Relaxed structures: CoAl

A uniaxial stress strained CoAl along [11-20]. Positive strain is tensile. Indices refer to the conventional cell of the ordered crystal (R-3m). On the cubic axes of the simpler crystal in which Al and Co aren't told apart, [11-20] is of the type <110>. The atoms and the rest of the lattice relaxed, so that the only stress is the imposed one.

CoAl (R-3m), -1.5% uniaxial strain along [11-20], spin-polarized, relaxed in PBEsol (VASP):
{"group": "C2/m", "cell": {"a": 4.677, "b": 2.641, "c": 4.17, "beta": 112.77}, "sites": [["Al", "2d", 0, 0.5, 0.5], ["Co", "2a", 0, 0, 0]]}

CoAl (R-3m), -0.75% uniaxial strain along [11-20], spin-polarized, relaxed in PBEsol (VASP):
{"group": "C2/m", "cell": {"a": 4.662, "b": 2.661, "c": 4.155, "beta": 112.42}, "sites": [["Al", "2d", 0, 0.5, 0.5], ["Co", "2a", 0, 0, 0]]}

CoAl (R-3m), +0.75% uniaxial strain along [11-20], spin-polarized, relaxed in PBEsol (VASP):
{"group": "C2/m", "cell": {"a": 4.622, "b": 2.702, "c": 4.115, "beta": 111.29}, "sites": [["Al", "2d", 0, 0.5, 0.5], ["Co", "2a", 0, 0, 0]]}

CoAl (R-3m), +1.5% uniaxial strain along [11-20], spin-polarized, relaxed in PBEsol (VASP):
{"group": "C2/m", "cell": {"a": 4.6, "b": 2.722, "c": 4.094, "beta": 110.65}, "sites": [["Al", "2d", 0, 0.5, 0.5], ["Co", "2a", 0, 0, 0]]}

CoAl (R-3m), +1.5% uniaxial strain along [11-20], other dimensions held, spin-polarized, relaxed in PBEsol (VASP):
{"group": "C2/m", "cell": {"a": 4.645, "b": 2.722, "c": 4.138, "beta": 111.97}, "sites": [["Al", "2d", 0, 0.5, 0.5], ["Co", "2a", 0, 0, 0]]}
